Relaxed structures: B2AsSb

Biaxial strain was applied to B2AsSb in the (100) plane. Positive strain is tensile. Indices refer to the conventional cell of the ordered crystal (P-4m2). On the cubic axes of the simpler crystal in which As and Sb aren't told apart, (100) is of the type {110}. The atoms and the rest of the lattice relaxed, so that the only stress is the imposed one.

B2AsSb (P-4m2), relaxed in rev-vdW-DF2 (VASP):
{"group": "P-4m2", "cell": {"a": 3.56, "c": 5.058}, "sites": [["As", "1c", 0.5, 0.5, 0.5], ["B", "2g", 0, 0.5, 0.7296], ["Sb", "1a", 0, 0, 0]]}

B2AsSb (P-4m2), +1% biaxial strain in the (100) plane, relaxed in PBEsol (Quantum ESPRESSO):
{"group": "Pmm2", "cell": {"a": 3.524, "b": 3.57, "c": 5.071}, "sites": [["As", "1d", 0.5, 0.5, 0.4996], ["B", "1b", 0, 0.5, 0.7309], ["B", "1c", 0.5, 0, 0.2703], ["Sb", "1a", 0, 0, 0.9992]]}

B2AsSb (P-4m2), +1% biaxial strain in the (100) plane, relaxed in rev-vdW-DF2 (VASP):
{"group": "Pmm2", "cell": {"a": 3.549, "b": 3.595, "c": 5.108}, "sites": [["As", "1d", 0.5, 0.5, 0.4996], ["B", "1b", 0, 0.5, 0.7305], ["B", "1c", 0.5, 0, 0.2707], ["Sb", "1a", 0, 0, 0.9992]]}

B2AsSb (P-4m2), +2% biaxial strain in the (100) plane, relaxed in PBEsol (Quantum ESPRESSO):
{"group": "Pmm2", "cell": {"a": 3.515, "b": 3.606, "c": 5.121}, "sites": [["As", "1d", 0.5, 0.5, 0.4992], ["B", "1b", 0, 0.5, 0.7317], ["B", "1c", 0.5, 0, 0.2706], ["Sb", "1a", 0, 0, 0.9985]]}

B2AsSb (P-4m2), +2% biaxial strain in the (100) plane, relaxed in rev-vdW-DF2 (VASP):
{"group": "Pmm2", "cell": {"a": 3.539, "b": 3.631, "c": 5.159}, "sites": [["As", "1d", 0.5, 0.5, 0.4993], ["B", "1b", 0, 0.5, 0.7312], ["B", "1c", 0.5, 0, 0.2709], ["Sb", "1a", 0, 0, 0.9986]]}

B2AsSb (P-4m2), +3% biaxial strain in the (100) plane, relaxed in PBEsol (Quantum ESPRESSO):
{"group": "Pmm2", "cell": {"a": 3.506, "b": 3.641, "c": 5.172}, "sites": [["As", "1d", 0.5, 0.5, 0.499], ["B", "1b", 0, 0.5, 0.7323], ["B", "1c", 0.5, 0, 0.2707], ["Sb", "1a", 0, 0, 0.998]]}

B2AsSb (P-4m2), +3% biaxial strain in the (100) plane, relaxed in rev-vdW-DF2 (VASP):
{"group": "Pmm2", "cell": {"a": 3.531, "b": 3.666, "c": 5.209}, "sites": [["As", "1d", 0.5, 0.5, 0.4991], ["B", "1b", 0, 0.5, 0.7319], ["B", "1c", 0.5, 0, 0.271], ["Sb", "1a", 0, 0, 0.998]]}

B2AsSb (P-4m2), +3% biaxial strain in the (100) plane, other dimensions held, relaxed in PBEsol (Quantum ESPRESSO):
{"group": "Pmm2", "cell": {"a": 3.535, "b": 3.641, "c": 5.172}, "sites": [["As", "1d", 0.5, 0.5, 0.4993], ["B", "1b", 0, 0.5, 0.7321], ["B", "1c", 0.5, 0, 0.2702], ["Sb", "1a", 0, 0, 0.9984]]}

B2AsSb (P-4m2), +3% biaxial strain in the (100) plane, other dimensions held, relaxed in rev-vdW-DF2 (VASP):
{"group": "Pmm2", "cell": {"a": 3.56, "b": 3.666, "c": 5.209}, "sites": [["As", "1d", 0.5, 0.5, 0.4993], ["B", "1b", 0, 0.5, 0.7318], ["B", "1c", 0.5, 0, 0.2704], ["Sb", "1a", 0, 0, 0.9985]]}
